Magnetic moments of MgLa2CrO6 (P-1)

The starting structure is Materials Project mp-1233043.

VASP relaxed the atoms and the lattice in PBE+U, with PBE PAW potentials (O, Mg, Cr_pv, La), a 520 eV cutoff, Gaussian smearing of 0.05 eV, U = 3.7 eV on Cr d and 5×5×5 k-points along the computed cell's own vectors. r2SCAN was run once at that geometry, with no U, from the same starting spins. Its potential for Cr has the 3p shell in the core. The spins are collinear and spin–orbit coupling is left out, so no moment has an orbital part. An atom's moment is the part within a sphere round it, so the atoms' moments needn't add up to the cell's. In a test, such moments on V to Ni lay typically 0.2 to 0.4 μB from measured ordered moments. In a test, a search of spin orders like the one below ended with antiparallel spins for three in four known antiferromagnets, and with parallel ones for seven in eight ferromagnets.

Computing times, on virtual CPUs of a shared Intel Xeon server
Method | k-points | Work | Runs | Total CPU time
PBE+U (VASP) | 5×5×5 | 1 cell of 10 atoms, relaxed | 25 | 33 h
r2SCAN (VASP) | 5×5×5 | 1 cell of 10 atoms, fixed geometry | 1 | 46 min
A total includes any relaxation, mostly from another method's geometry, and further runs for band edges, spin states, other properties or references, whose cells and meshes can differ.

The PBE+U formation energy is against the pure elements, each relaxed by the same method but with no U on Cr. It includes the fitted corrections of Wang et al. (2021) that the Materials Project uses: −0.687 eV for each O and −1.999 eV for each Cr. In a test on known compounds, such values lay typically 0.05 eV per atom from measured enthalpies, and over 0.18 in one case of ten. It doesn't show whether the crystal is stable against other compounds.

The crystal is triclinic, P-1 (No. 2), with a = 5.497 Å, b = 5.530 Å, c = 5.550 Å, α = 60.4°, β = 60.7°, γ = 89.9°. These and the sites are of the conventional cell, and the computed one has 10 atoms.

Element | Site | Position | Spin moment in PBE+U (μB) | Spin moment in r2SCAN (μB)
O | 2i | 0.7864, 0.6963, 0.0097 | 0.01 | 0.02
O | 2i | 0.6577, 0.1786, 0.5791 | −0.03 | −0.02
O | 2i | 0.2111, 0.3040, 0.5027 | −0.03 | −0.02
Mg | 1b | 0, 0, 1/2 | 0.00 | 0.00
Cr | 1h | 1/2, 1/2, 1/2 | 2.04 | 1.97
La | 2i | 0.2405, 0.7401, 0.0085 | 0.01 | 0.01

Net spin moment of the 10-atom cell: PBE+U gives 2.00 μB, r2SCAN gives 2.00 μB
Formation energy: PBE+U gives −3.234 eV/atom
Volume: PBE+U gives 12.12 Å³ per atom

In PBE+U the state given has parallel spins, and a gap at the computed k-points. Its spins started with sizes of 4 μB on Cr. The crystal was first relaxed from a start with parallel spins, and two other patterns of signs were then tried at that geometry. The first state was taken further. The nearest other had antiparallel spins that cancel, and lay 3 meV per atom of Cr above it. So small a difference leaves the true order open. While the symmetry was kept, the lowest of these states had partly filled d levels and no gap. So it was relaxed again with no symmetry, which lets the d orbitals fill otherwise. That lowered it by 36 meV per atom, and gave the structure and values here. The orders weren't compared again. Any distortions of under 0.02 Å were then averaged out. The crystal started in the space group R-3 and ended in P-1. That change may belong to this one state at 0 K, and need not be seen in a sample.